Relaxed structures: Cs2AgInF6

A uniaxial stress strained Cs2AgInF6 along [001]. Positive strain is tensile. The atoms and the rest of the lattice relaxed, so that the only stress is the imposed one.

Cs2AgInF6 (Fm-3m), -3% uniaxial strain along [001], relaxed in r2SCAN (VASP):
{"group": "I4/mmm", "cell": {"a": 6.479, "c": 8.786}, "sites": [["Ag", "2b", 0, 0, 0.5], ["Cs", "4d", 0, 0.5, 0.25], ["F", "4e", 0, 0, 0.2365], ["F", "8h", 0.2283, 0.2283, 0], ["In", "2a", 0, 0, 0]]}

Cs2AgInF6 (Fm-3m), -3% uniaxial strain along [001], relaxed in PBEsol (GPAW):
{"group": "I4/mmm", "cell": {"a": 6.453, "c": 8.742}, "sites": [["Ag", "2b", 0, 0, 0.5], ["Cs", "4d", 0, 0.5, 0.25], ["F", "4e", 0, 0, 0.2378], ["F", "8h", 0.2287, 0.2287, 0], ["In", "2a", 0, 0, 0]]}

Cs2AgInF6 (Fm-3m), -1.5% uniaxial strain along [001], relaxed in r2SCAN (VASP):
{"group": "I4/mmm", "cell": {"a": 6.439, "c": 8.922}, "sites": [["Ag", "2b", 0, 0, 0.5], ["Cs", "4d", 0, 0.5, 0.25], ["F", "4e", 0, 0, 0.2338], ["F", "8h", 0.2297, 0.2297, 0], ["In", "2a", 0, 0, 0]]}

Cs2AgInF6 (Fm-3m), -1.5% uniaxial strain along [001], relaxed in PBEsol (GPAW):
{"group": "I4/mmm", "cell": {"a": 6.41, "c": 8.877}, "sites": [["Ag", "2b", 0, 0, 0.5], ["Cs", "4d", 0, 0.5, 0.25], ["F", "4e", 0, 0, 0.2348], ["F", "8h", 0.2303, 0.2303, 0], ["In", "2a", 0, 0, 0]]}

Cs2AgInF6 (Fm-3m), +1.5% uniaxial strain along [001], relaxed in r2SCAN (VASP):
{"group": "I4/mmm", "cell": {"a": 6.374, "c": 9.193}, "sites": [["Ag", "2b", 0, 0, 0.5], ["Cs", "4d", 0, 0.5, 0.25], ["F", "4e", 0, 0, 0.2279], ["F", "8h", 0.232, 0.232, 0], ["In", "2a", 0, 0, 0]]}

Cs2AgInF6 (Fm-3m), +1.5% uniaxial strain along [001], relaxed in PBEsol (GPAW):
{"group": "I4/mmm", "cell": {"a": 6.341, "c": 9.148}, "sites": [["Ag", "2b", 0, 0, 0.5], ["Cs", "4d", 0, 0.5, 0.25], ["F", "4e", 0, 0, 0.2285], ["F", "8h", 0.2329, 0.2329, 0], ["In", "2a", 0, 0, 0]]}

Cs2AgInF6 (Fm-3m), +3% uniaxial strain along [001], relaxed in r2SCAN (VASP):
{"group": "I4/mmm", "cell": {"a": 6.347, "c": 9.329}, "sites": [["Ag", "2b", 0, 0, 0.5], ["Cs", "4d", 0, 0.5, 0.25], ["F", "4e", 0, 0, 0.2249], ["F", "8h", 0.2329, 0.2329, 0], ["In", "2a", 0, 0, 0]]}

Cs2AgInF6 (Fm-3m), +3% uniaxial strain along [001], relaxed in PBEsol (GPAW):
{"group": "I4/mmm", "cell": {"a": 6.313, "c": 9.283}, "sites": [["Ag", "2b", 0, 0, 0.5], ["Cs", "4d", 0, 0.5, 0.25], ["F", "4e", 0, 0, 0.2254], ["F", "8h", 0.2339, 0.2339, 0], ["In", "2a", 0, 0, 0]]}

Cs2AgInF6 (Fm-3m), +3% uniaxial strain along [001], other dimensions held, relaxed in r2SCAN (VASP):
{"group": "I4/mmm", "cell": {"a": 6.405, "c": 9.329}, "sites": [["Ag", "2b", 0, 0, 0.5], ["Cs", "4d", 0, 0.5, 0.25], ["F", "4e", 0, 0, 0.2252], ["F", "8h", 0.2316, 0.2316, 0], ["In", "2a", 0, 0, 0]]}

Cs2AgInF6 (Fm-3m), +3% uniaxial strain along [001], other dimensions held, relaxed in PBEsol (GPAW):
{"group": "I4/mmm", "cell": {"a": 6.373, "c": 9.283}, "sites": [["Ag", "2b", 0, 0, 0.5], ["Cs", "4d", 0, 0.5, 0.25], ["F", "4e", 0, 0, 0.2257], ["F", "8h", 0.2326, 0.2326, 0], ["In", "2a", 0, 0, 0]]}
